Computed properties of MgHg3S2Te2 (Amm2)

MgHg3S2Te2 was modelled from CdHg3S2Te2 (Amm2; itself made from HgTe by substitution) by replacing Cd by Mg.

Method
r2SCAN: meta-GGA DFT (our DFT code), gave the structure
HSE06: hybrid DFT (our DFT code), relaxed for itself
PBEsol: plane-wave DFT (our DFT code), relaxed for itself
PET-OMAD-S: machine-learned potential, relaxed for itself

Computing times, on virtual CPUs of a shared AMD EPYC server
Method | k-points | One run
r2SCAN (our DFT code) | 6×4×4 | 67 s on 1 CPU
r2SCAN (GPAW) | 6×4×4 | not given
PBEsol (our DFT code) | 6×4×4 | 40 s on 1 CPU
LAK (VASP) | 6×4×4 | not given
TASK (GPAW) | 6×4×4 | not given
r2SCANh (our DFT code) | 4×2×2 | 99 s on 1 CPU
HSE06 (our DFT code) | 4×2×2 | 80 s on 1 CPU
PET-OMAD-S | n/a | under 1 s on 1 CPU
One run is the wall time to compute the 8-atom cell from scratch, at fixed geometry with those k-points, plus any analysis of its bands, orbitals and charges, which differs between methods. Semilocal runs correct the energies, forces and stresses of r2SCANh (our DFT code) and HSE06 (our DFT code) for a coarse k-mesh, and a single run's time leaves them out.

Spin-orbit coupling is left out of the properties listed below, though the crystal holds Hg and Te. The formation energy's elemental references include the S8 molecule. The HSE06 k-mesh is coarse, which can put its gap about 0.1 eV off.

Structure
The crystal is orthorhombic (Amm2). Its primitive cell in POSCAR format:
MgHg3S2Te2
1.0
4.4206 0 0
0 4.3999 6.142
0 -4.3999 6.142
S Mg Te Hg
2 1 2 3
Direct
0 0.1234 0.6338
0 0.6338 0.1234
0 0.9805 0.9805
0.5 0.6265 0.6265
0.5 0.1194 0.1194
0 0.4883 0.4883
0.5 0.5093 0.0188
0.5 0.0188 0.5093

Mg has 2 S at 2.49 and 2 Te at 2.79 Å; Hg has 2 S at 2.62 and 2 Te at 2.79 to 2.81 Å.

Stability
At 0 K, r2SCAN finds no imaginary vibration at the zone centre.

Properties
Property | r2SCAN | HSE06 | PBEsol | PET-OMAD-S
Band gap (eV) | 0.09 | 0.52 | 0.00 | n/a
Formation energy (eV/atom) | −0.455 | −0.481 | −0.367 | −0.363
Volume per atom (Å³) | 29.87 | 29.80 | 29.18 | 29.20
Bulk modulus (GPa) | n/a | n/a | 48 | 46
Harmonic-mean electron mass (m_e) | n/a | 0.062 | n/a | n/a
Harmonic-mean hole mass (m_e) | n/a | 0.14 | n/a | n/a

The r2SCAN gap is so narrow that the bands may be crossed or inverted. In GPAW, r2SCAN gives a band gap of 0.18 eV.